Relaxed structures: Si5C3

In Si5C3, a fraction x of the Si atoms was replaced by Ge. Every composition used one cell of 8 atoms with 5 of these sites, and the atoms and the lattice relaxed.

Si3Ge2C3 (Cmm2), relaxed in PBE (GPAW):
{"group": "Cmm2", "cell": {"a": 6.704, "b": 6.812, "c": 4.775}, "sites": [["C", "2b", 0, 0.5, 0.4805], ["C", "4c", 0.25, 0.25, 0.0153], ["Ge", "4d", 0.2331, 0.5, 0.7697], ["Si", "2a", 0, 0, 0.4871], ["Si", "4e", 0, 0.271, 0.2313]]}

Si2Ge3C3 (R3m), relaxed in PBE (GPAW):
{"group": "R3m", "cell": {"a": 6.81, "c": 8.426}, "sites": [["C", "9b", 0.0112, 0.5056, 0.9979], ["Ge", "9b", 0.0224, 0.5112, 0.243], ["Si", "3a", 0, 0, 0.0066], ["Si", "3a", 0, 0, 0.2705]]}

SiGe4C3 (P-43m), relaxed in PBE (GPAW):
{"group": "P-43m", "cell": {"a": 4.888}, "sites": [["C", "3c", 0, 0.5, 0.5], ["Ge", "4e", 0.2672, 0.2672, 0.7328], ["Si", "1a", 0, 0, 0]]}
